Relaxed structures: CoAl

In CoAl, one Al atom in 16 was replaced by Sc, Zr or Hf. All runs used one cell of 32 atoms, in which the atoms and the lattice relaxed.

Sc substituting for Al in CoAl (Pm-3m), 1 in 16, relaxed in r2SCAN (our DFT code):
{"group": "Fm-3m", "cell": {"a": 11.365}, "sites": [["Al", "4a", 0, 0, 0], ["Al", "8c", 0.25, 0.25, 0.25], ["Al", "24d", 0, 0.25, 0.25], ["Al", "24e", 0, 0, 0.2479], ["Co", "32f", 0.125, 0.125, 0.125], ["Co", "32f", 0.1275, 0.1275, 0.3725], ["Sc", "4b", 0, 0, 0.5]]}

Sc substituting for Al in CoAl (Pm-3m), 1 in 16, relaxed in PBEsol (our DFT code):
{"group": "Fm-3m", "cell": {"a": 11.356}, "sites": [["Al", "4a", 0, 0, 0], ["Al", "8c", 0.25, 0.25, 0.25], ["Al", "24d", 0, 0.25, 0.25], ["Al", "24e", 0, 0, 0.2484], ["Co", "32f", 0.125, 0.125, 0.125], ["Co", "32f", 0.1276, 0.1276, 0.3724], ["Sc", "4b", 0, 0, 0.5]]}

Sc substituting for Al in CoAl (Pm-3m), 1 in 16, relaxed in SOGGA11 (VASP):
{"group": "Fm-3m", "cell": {"a": 11.612}, "sites": [["Al", "4a", 0, 0, 0], ["Al", "8c", 0.25, 0.25, 0.25], ["Al", "24d", 0, 0.25, 0.25], ["Al", "24e", 0, 0, 0.2484], ["Co", "32f", 0.1249, 0.1249, 0.1249], ["Co", "32f", 0.1281, 0.1281, 0.3719], ["Sc", "4b", 0, 0, 0.5]]}

Sc substituting for Al in CoAl (Pm-3m), 1 in 16, relaxed in r2SCAN+SOC (our DFT code):
{"group": "Fm-3m", "cell": {"a": 11.366}, "sites": [["Al", "4a", 0, 0, 0], ["Al", "8c", 0.25, 0.25, 0.25], ["Al", "24d", 0, 0.25, 0.25], ["Al", "24e", 0, 0, 0.2479], ["Co", "32f", 0.125, 0.125, 0.125], ["Co", "32f", 0.1275, 0.1275, 0.3725], ["Sc", "4b", 0, 0, 0.5]]}

Sc substituting for Al in CoAl (Pm-3m), 1 in 16, relaxed in HSE06 (our DFT code):
{"group": "Fm-3m", "cell": {"a": 11.312}, "sites": [["Al", "4a", 0, 0, 0], ["Al", "8c", 0.25, 0.25, 0.25], ["Al", "24d", 0, 0.25, 0.25], ["Al", "24e", 0, 0, 0.2477], ["Co", "32f", 0.1251, 0.1251, 0.1251], ["Co", "32f", 0.1274, 0.1274, 0.3726], ["Sc", "4b", 0, 0, 0.5]]}

Zr substituting for Al in CoAl (Pm-3m), 1 in 16, relaxed in r2SCAN (our DFT code):
{"group": "Fm-3m", "cell": {"a": 11.398}, "sites": [["Al", "4a", 0, 0, 0], ["Al", "8c", 0.25, 0.25, 0.25], ["Al", "24d", 0, 0.25, 0.25], ["Al", "24e", 0, 0, 0.2459], ["Co", "32f", 0.1252, 0.1252, 0.1252], ["Co", "32f", 0.1277, 0.1277, 0.3723], ["Zr", "4b", 0, 0, 0.5]]}

Zr substituting for Al in CoAl (Pm-3m), 1 in 16, relaxed in PBEsol (our DFT code):
{"group": "Fm-3m", "cell": {"a": 11.388}, "sites": [["Al", "4a", 0, 0, 0], ["Al", "8c", 0.25, 0.25, 0.25], ["Al", "24d", 0, 0.25, 0.25], ["Al", "24e", 0, 0, 0.2465], ["Co", "32f", 0.1251, 0.1251, 0.1251], ["Co", "32f", 0.1277, 0.1277, 0.3723], ["Zr", "4b", 0, 0, 0.5]]}

Zr substituting for Al in CoAl (Pm-3m), 1 in 16, relaxed in SOGGA11 (VASP):
{"group": "Fm-3m", "cell": {"a": 11.628}, "sites": [["Al", "4a", 0, 0, 0], ["Al", "8c", 0.25, 0.25, 0.25], ["Al", "24d", 0, 0.25, 0.25], ["Al", "24e", 0, 0, 0.2468], ["Co", "32f", 0.1251, 0.1251, 0.1251], ["Co", "32f", 0.1275, 0.1275, 0.3725], ["Zr", "4b", 0, 0, 0.5]]}

Zr substituting for Al in CoAl (Pm-3m), 1 in 16, relaxed in r2SCAN+SOC (our DFT code):
{"group": "Fm-3m", "cell": {"a": 11.399}, "sites": [["Al", "4a", 0, 0, 0], ["Al", "8c", 0.25, 0.25, 0.25], ["Al", "24d", 0, 0.25, 0.25], ["Al", "24e", 0, 0, 0.2459], ["Co", "32f", 0.1252, 0.1252, 0.1252], ["Co", "32f", 0.1277, 0.1277, 0.3723], ["Zr", "4b", 0, 0, 0.5]]}

Zr substituting for Al in CoAl (Pm-3m), 1 in 16, relaxed in HSE06 (our DFT code):
{"group": "Fm-3m", "cell": {"a": 11.344}, "sites": [["Al", "4a", 0, 0, 0], ["Al", "8c", 0.25, 0.25, 0.25], ["Al", "24d", 0, 0.25, 0.25], ["Al", "24e", 0, 0, 0.2456], ["Co", "32f", 0.1253, 0.1253, 0.1253], ["Co", "32f", 0.1275, 0.1275, 0.3725], ["Zr", "4b", 0, 0, 0.5]]}

Hf substituting for Al in CoAl (Pm-3m), 1 in 16, relaxed in r2SCAN (our DFT code):
{"group": "Fm-3m", "cell": {"a": 11.387}, "sites": [["Al", "4a", 0, 0, 0], ["Al", "8c", 0.25, 0.25, 0.25], ["Al", "24d", 0, 0.25, 0.25], ["Al", "24e", 0, 0, 0.2465], ["Co", "32f", 0.1252, 0.1252, 0.1252], ["Co", "32f", 0.1275, 0.1275, 0.3725], ["Hf", "4b", 0, 0, 0.5]]}

Hf substituting for Al in CoAl (Pm-3m), 1 in 16, relaxed in PBEsol (our DFT code):
{"group": "Fm-3m", "cell": {"a": 11.38}, "sites": [["Al", "4a", 0, 0, 0], ["Al", "8c", 0.25, 0.25, 0.25], ["Al", "24d", 0, 0.25, 0.25], ["Al", "24e", 0, 0, 0.2469], ["Co", "32f", 0.1251, 0.1251, 0.1251], ["Co", "32f", 0.1275, 0.1275, 0.3725], ["Hf", "4b", 0, 0, 0.5]]}

Hf substituting for Al in CoAl (Pm-3m), 1 in 16, relaxed in SOGGA11 (VASP):
{"group": "Fm-3m", "cell": {"a": 11.625}, "sites": [["Al", "4a", 0, 0, 0], ["Al", "8c", 0.25, 0.25, 0.25], ["Al", "24d", 0, 0.25, 0.25], ["Al", "24e", 0, 0, 0.2471], ["Co", "32f", 0.1251, 0.1251, 0.1251], ["Co", "32f", 0.1276, 0.1276, 0.3724], ["Hf", "4b", 0, 0, 0.5]]}

Hf substituting for Al in CoAl (Pm-3m), 1 in 16, relaxed in r2SCAN+SOC (our DFT code):
{"group": "Fm-3m", "cell": {"a": 11.387}, "sites": [["Al", "4a", 0, 0, 0], ["Al", "8c", 0.25, 0.25, 0.25], ["Al", "24d", 0, 0.25, 0.25], ["Al", "24e", 0, 0, 0.2466], ["Co", "32f", 0.1252, 0.1252, 0.1252], ["Co", "32f", 0.1274, 0.1274, 0.3726], ["Hf", "4b", 0, 0, 0.5]]}

Hf substituting for Al in CoAl (Pm-3m), 1 in 16, relaxed in HSE06 (our DFT code):
{"group": "Fm-3m", "cell": {"a": 11.337}, "sites": [["Al", "4a", 0, 0, 0], ["Al", "8c", 0.25, 0.25, 0.25], ["Al", "24d", 0, 0.25, 0.25], ["Al", "24e", 0, 0, 0.246], ["Co", "32f", 0.1253, 0.1253, 0.1253], ["Co", "32f", 0.1274, 0.1274, 0.3726], ["Hf", "4b", 0, 0, 0.5]]}
